Crystal record: TaPt4S10 (C2/m)

The starting structure is that of PtS2 (P-3m1), with 1/5 of the Pt replaced by Ta in one ordered arrangement.

Method
Structure relaxed by PBE+D3(BJ) in the program VASP.

Computing times, on virtual CPUs of a shared server
Method | k-points | One run
PBE+D3(BJ) (VASP) | 9×5×9 | 3.2 min on 16 CPUs
One run is the wall time to compute the 15-atom cell from scratch, at fixed geometry with those k-points, plus any analysis of its bands, orbitals and charges, which differs between methods.

A machine-learned potential finds that this structure, once disturbed, distorts and gains at least 13 meV per atom. The density of states is a broadened average over interpolated bands, and can be 20% or more from the value at the Fermi level itself. The orbitals' densities at the program's own Fermi level add up to more than the PBE+D3(BJ) density of states. Two such values in three are over 10% too low, and some by half. The formation energy's elemental references include the S8 molecule. The k-mesh alone can make changes of about 3% in the density of states, so its trend here is hardly resolved.

Structure
The crystal is monoclinic (C2/m). Its primitive cell in extended XYZ format, in Å:
15
Lattice="-3.54 0 0 0 -7.9227 -0.0025 1.77 3.705 9.7424" pbc="T T T"
S 0 -0.949 4.245
S -1.77 -0.239 1.726
S -1.77 1.494 6.143
S 0 -5.712 3.597
S 0 -3.979 8.014
S -1.77 -3.268 5.495
S 0 -5.524 0.337
S 0 -0.838 7.436
S -1.77 -3.379 2.304
S -1.77 1.307 9.403
Ta 0 0 0
Pt -1.77 -5.732 1.98
Pt 0 -3.321 3.903
Pt -1.77 -0.897 5.837
Pt 0 1.514 7.76

Properties
Property | PBE+D3(BJ)
Formation energy (eV/atom) | −0.539
Volume per atom (Å³) | 18.21
Density of states within 0.4 eV of E_F (states/eV per atom) | 0.26

It has no band gap in PBE+D3(BJ), and the states at the Fermi level are mainly Pt d, Ta d and S p.